Relaxed structures: Ba3Cu4P4

In Ba3Cu4P4, one P atom in 12 (3-fold site) was replaced by B or As. All runs used one cell of 33 atoms, in which the atoms and the lattice relaxed.

Ba3Cu4P4 (P-3m1), relaxed in r2SCAN+SOC:
{"group": "P-3m1", "cell": {"a": 4.085, "c": 16.674}, "sites": [["Ba", "1a", 0, 0, 0], ["Ba", "2c", 0, 0, 0.2869], ["Cu", "2d", "1/3", "2/3", 0.1424], ["Cu", "2d", "1/3", "2/3", 0.5513], ["P", "2d", "1/3", "2/3", 0.4143], ["P", "2d", "1/3", "2/3", 0.8597]]}

Ba3Cu4P4 (P-3m1), relaxed in HSEsol:
{"group": "P-3m1", "cell": {"a": 4.071, "c": 16.372}, "sites": [["Ba", "1a", 0, 0, 0], ["Ba", "2c", 0, 0, 0.2847], ["Cu", "2d", "1/3", "2/3", 0.1421], ["Cu", "2d", "1/3", "2/3", 0.5512], ["P", "2d", "1/3", "2/3", 0.4133], ["P", "2d", "1/3", "2/3", 0.8601]]}

Ba3Cu4P4 (P-3m1), relaxed in HSE06:
{"group": "P-3m1", "cell": {"a": 4.13, "c": 16.499}, "sites": [["Ba", "1a", 0, 0, 0], ["Ba", "2c", 0, 0, 0.2846], ["Cu", "2d", "1/3", "2/3", 0.4493], ["Cu", "2d", "1/3", "2/3", 0.8581], ["P", "2d", "1/3", "2/3", 0.1398], ["P", "2d", "1/3", "2/3", 0.5873]]}

B substituting for P (3-fold site) in Ba3Cu4P4 (P-3m1), 1 in 12, relaxed in r2SCAN:
{"group": "P31m", "cell": {"a": 7.007, "c": 16.788}, "sites": [["B", "1a", 0, 0, 0.1371], ["Ba", "3c", 0, 0.6641, 0.0021], ["Ba", "3c", 0, 0.6651, 0.2862], ["Ba", "3c", 0, 0.6673, 0.7127], ["Cu", "1a", 0, 0, 0.4493], ["Cu", "1a", 0, 0, 0.8585], ["Cu", "2b", "1/3", "2/3", 0.4498], ["Cu", "2b", "1/3", "2/3", 0.8578], ["Cu", "3c", 0, 0.3045, 0.1421], ["Cu", "3c", 0, 0.3342, 0.55], ["P", "1a", 0, 0, 0.5848], ["P", "2b", "1/3", "2/3", 0.1421], ["P", "2b", "1/3", "2/3", 0.5858], ["P", "3c", 0, 0.3331, 0.8596], ["P", "3c", 0, 0.3341, 0.4138]]}

B substituting for P (3-fold site) in Ba3Cu4P4 (P-3m1), 1 in 12, relaxed in PBEsol:
{"group": "P31m", "cell": {"a": 6.908, "c": 16.608}, "sites": [["B", "1a", 0, 0, 0.1372], ["Ba", "3c", 0, 0.6642, 0.0022], ["Ba", "3c", 0, 0.6655, 0.2857], ["Ba", "3c", 0, 0.6676, 0.713], ["Cu", "1a", 0, 0, 0.4484], ["Cu", "1a", 0, 0, 0.8585], ["Cu", "2b", "1/3", "2/3", 0.4492], ["Cu", "2b", "1/3", "2/3", 0.8577], ["Cu", "3c", 0, 0.3061, 0.1424], ["Cu", "3c", 0, 0.3342, 0.5504], ["P", "1a", 0, 0, 0.585], ["P", "2b", "1/3", "2/3", 0.1422], ["P", "2b", "1/3", "2/3", 0.5862], ["P", "3c", 0, 0.3331, 0.8597], ["P", "3c", 0, 0.3343, 0.4132]]}

B substituting for P (3-fold site) in Ba3Cu4P4 (P-3m1), 1 in 12, relaxed in r2SCAN+SOC:
{"group": "P31m", "cell": {"a": 7.009, "c": 16.78}, "sites": [["B", "1a", 0, 0, 0.1375], ["Ba", "3c", 0, 0.6642, 0.002], ["Ba", "3c", 0, 0.665, 0.2861], ["Ba", "3c", 0, 0.6673, 0.7128], ["Cu", "1a", 0, 0, 0.4491], ["Cu", "1a", 0, 0, 0.8585], ["Cu", "2b", "1/3", "2/3", 0.4498], ["Cu", "2b", "1/3", "2/3", 0.8578], ["Cu", "3c", 0, 0.3046, 0.1421], ["Cu", "3c", 0, 0.3341, 0.5501], ["P", "1a", 0, 0, 0.5848], ["P", "2b", "1/3", "2/3", 0.1419], ["P", "2b", "1/3", "2/3", 0.5858], ["P", "3c", 0, 0.3331, 0.8596], ["P", "3c", 0, 0.334, 0.4138]]}

B substituting for P (3-fold site) in Ba3Cu4P4 (P-3m1), 1 in 12, relaxed in HSEsol:
{"group": "P31m", "cell": {"a": 6.976, "c": 16.523}, "sites": [["B", "1a", 0, 0, 0.1375], ["Ba", "3c", 0, 0.6645, 0.2856], ["Ba", "3c", 0, 0.6646, 0.0007], ["Ba", "3c", 0, 0.6678, 0.7142], ["Cu", "1a", 0, 0, 0.4504], ["Cu", "1a", 0, 0, 0.8588], ["Cu", "2b", "1/3", "2/3", 0.4518], ["Cu", "2b", "1/3", "2/3", 0.858], ["Cu", "3c", 0, 0.3081, 0.1419], ["Cu", "3c", 0, 0.3347, 0.5485], ["P", "1a", 0, 0, 0.5864], ["P", "2b", "1/3", "2/3", 0.1408], ["P", "2b", "1/3", "2/3", 0.5883], ["P", "3c", 0, 0.3333, 0.8605], ["P", "3c", 0, 0.3345, 0.4117]]}

B substituting for P (3-fold site) in Ba3Cu4P4 (P-3m1), 1 in 12, relaxed in HSE06:
{"group": "P31m", "cell": {"a": 7.083, "c": 16.63}, "sites": [["B", "1a", 0, 0, 0.1377], ["Ba", "3c", 0, 0.6641, 0.0001], ["Ba", "3c", 0, 0.6641, 0.2856], ["Ba", "3c", 0, 0.6675, 0.7146], ["Cu", "1a", 0, 0, 0.4514], ["Cu", "1a", 0, 0, 0.859], ["Cu", "2b", "1/3", "2/3", 0.452], ["Cu", "2b", "1/3", "2/3", 0.8581], ["Cu", "3c", 0, 0.3066, 0.1416], ["Cu", "3c", 0, 0.3347, 0.5482], ["P", "1a", 0, 0, 0.5874], ["P", "2b", "1/3", "2/3", 0.1405], ["P", "2b", "1/3", "2/3", 0.5887], ["P", "3c", 0, 0.3332, 0.8607], ["P", "3c", 0, 0.3343, 0.4112]]}

As substituting for P (3-fold site) in Ba3Cu4P4 (P-3m1), 1 in 12, relaxed in r2SCAN:
{"group": "P31m", "cell": {"a": 7.101, "c": 16.69}, "sites": [["As", "1a", 0, 0, 0.1405], ["Ba", "3c", 0, 0.6657, 0.998], ["Ba", "3c", 0, 0.666, 0.2885], ["Ba", "3c", 0, 0.6667, 0.713], ["Cu", "1a", 0, 0, 0.4491], ["Cu", "1a", 0, 0, 0.857], ["Cu", "2b", "1/3", "2/3", 0.4491], ["Cu", "2b", "1/3", "2/3", 0.8568], ["Cu", "3c", 0, 0.3333, 0.5519], ["Cu", "3c", 0, 0.345, 0.1422], ["P", "1a", 0, 0, 0.5859], ["P", "2b", "1/3", "2/3", 0.1401], ["P", "2b", "1/3", "2/3", 0.5859], ["P", "3c", 0, 0.3331, 0.4151], ["P", "3c", 0, 0.3332, 0.8591]]}

As substituting for P (3-fold site) in Ba3Cu4P4 (P-3m1), 1 in 12, relaxed in PBEsol:
{"group": "P31m", "cell": {"a": 7.005, "c": 16.51}, "sites": [["As", "1a", 0, 0, 0.1405], ["Ba", "3c", 0, 0.6654, 0.998], ["Ba", "3c", 0, 0.6658, 0.2884], ["Ba", "3c", 0, 0.6667, 0.7131], ["Cu", "1a", 0, 0, 0.4484], ["Cu", "1a", 0, 0, 0.8566], ["Cu", "2b", "1/3", "2/3", 0.4484], ["Cu", "2b", "1/3", "2/3", 0.8564], ["Cu", "3c", 0, 0.3334, 0.5527], ["Cu", "3c", 0, 0.3446, 0.1426], ["P", "1a", 0, 0, 0.5862], ["P", "2b", "1/3", "2/3", 0.1402], ["P", "2b", "1/3", "2/3", 0.5862], ["P", "3c", 0, 0.3331, 0.4149], ["P", "3c", 0, 0.3332, 0.859]]}

As substituting for P (3-fold site) in Ba3Cu4P4 (P-3m1), 1 in 12, relaxed in r2SCAN+SOC:
{"group": "P31m", "cell": {"a": 7.101, "c": 16.69}, "sites": [["As", "1a", 0, 0, 0.1405], ["Ba", "3c", 0, 0.6657, 0.9981], ["Ba", "3c", 0, 0.666, 0.2884], ["Ba", "3c", 0, 0.6667, 0.713], ["Cu", "1a", 0, 0, 0.4492], ["Cu", "1a", 0, 0, 0.857], ["Cu", "2b", "1/3", "2/3", 0.4492], ["Cu", "2b", "1/3", "2/3", 0.8568], ["Cu", "3c", 0, 0.3333, 0.5518], ["Cu", "3c", 0, 0.345, 0.1422], ["P", "1a", 0, 0, 0.5859], ["P", "2b", "1/3", "2/3", 0.1401], ["P", "2b", "1/3", "2/3", 0.586], ["P", "3c", 0, 0.3331, 0.415], ["P", "3c", 0, 0.3332, 0.8591]]}

As substituting for P (3-fold site) in Ba3Cu4P4 (P-3m1), 1 in 12, relaxed in HSEsol:
{"group": "P31m", "cell": {"a": 7.077, "c": 16.393}, "sites": [["As", "1a", 0, 0, 0.14], ["Ba", "3c", 0, 0.6655, 0.9975], ["Ba", "3c", 0, 0.6656, 0.2866], ["Ba", "3c", 0, 0.6669, 0.7153], ["Cu", "1a", 0, 0, 0.4492], ["Cu", "1a", 0, 0, 0.8573], ["Cu", "2b", "1/3", "2/3", 0.4493], ["Cu", "2b", "1/3", "2/3", 0.8569], ["Cu", "3c", 0, 0.3334, 0.5519], ["Cu", "3c", 0, 0.344, 0.1419], ["P", "1a", 0, 0, 0.587], ["P", "2b", "1/3", "2/3", 0.1397], ["P", "2b", "1/3", "2/3", 0.5872], ["P", "3c", 0, 0.333, 0.4141], ["P", "3c", 0, 0.3333, 0.8595]]}

As substituting for P (3-fold site) in Ba3Cu4P4 (P-3m1), 1 in 12, relaxed in HSE06:
{"group": "P31m", "cell": {"a": 7.176, "c": 16.524}, "sites": [["As", "1a", 0, 0, 0.14], ["Ba", "3c", 0, 0.6655, 0.9974], ["Ba", "3c", 0, 0.6657, 0.2868], ["Ba", "3c", 0, 0.6668, 0.7152], ["Cu", "1a", 0, 0, 0.4497], ["Cu", "1a", 0, 0, 0.8573], ["Cu", "2b", "1/3", "2/3", 0.4498], ["Cu", "2b", "1/3", "2/3", 0.857], ["Cu", "3c", 0, 0.3334, 0.5515], ["Cu", "3c", 0, 0.3443, 0.1417], ["P", "1a", 0, 0, 0.5875], ["P", "2b", "1/3", "2/3", 0.1397], ["P", "2b", "1/3", "2/3", 0.5877], ["P", "3c", 0, 0.3331, 0.4135], ["P", "3c", 0, 0.3333, 0.8595]]}
